Fe7Co5Pt2 (Cmmm)

Fe7Co5Pt2 was modelled from Fe7Co5Ni2 (Cmmm; itself made from CoFe by substitution) by replacing Ni by Pt.

How was it computed?
We optimised the atoms and lattice with plane-wave PBE in our DFT code, keeping the symmetry. We then ran optB88-vdW (VASP) on the result. For comparison we relaxed it with the machine-learned potential MACE-MPA-0.

Computing times, on virtual CPUs of a shared Intel Xeon (Granite Rapids) server
Method | k-points | One run
PBE (our DFT code) | 12×8×8 | 3.3 min on 16 CPUs
optB88-vdW (VASP) | 12×8×8 | not given
MACE-MPA-0 | n/a | under 1 s on 1 CPU
One run is the wall time to compute the 14-atom cell from scratch, at fixed geometry with those k-points, plus any analysis of its bands, orbitals and charges, which differs between methods.

A machine-learned potential finds that this structure, once disturbed, distorts and gains at least 9 meV per atom. The density of states is a broadened average over interpolated bands, and can be 20% or more from the value at the Fermi level itself. The spins were started parallel, and another order may lie lower.

Where are the atoms?
The crystal is orthorhombic (Cmmm). Its primitive cell in POSCAR format:
Fe7Co5Pt2
1.0
0 -2.8011 0
-4.1294 0 0
-2.0647 0 -15.0309
Fe Co Pt
7 5 2
Direct
0 0.7784 0.4433
0 0.2216 0.5567
0 0.6306 0.7388
0 0.0683 0.8634
0 0.5 0
0 0.9317 0.1366
0 0.3694 0.2612
0.5 0.1365 0.727
0.5 0.566 0.868
0.5 0 0
0.5 0.434 0.132
0.5 0.8635 0.273
0.5 0.7009 0.5981
0.5 0.2991 0.4019

What is known of its stability?
At 0 K, MACE-MPA-0 finds it unstable, with imaginary vibration at the zone centre (down to 31i cm⁻¹).

What does the calculation predict?
Method | Formation energy (eV/atom) | Spin moment per atom (μB) | Volume per atom (Å³) | Density of states within 0.4 eV of E_F (states/eV per atom)
PBE | −0.044 | 2.09 | 12.42 | 0.77
MACE-MPA-0 | −0.033 | n/a | 12.53 | n/a
optB88-vdW | n/a | 2.05 | n/a | 0.87

It has no band gap in PBE, and the states at the Fermi level are mainly Fe d and Co d.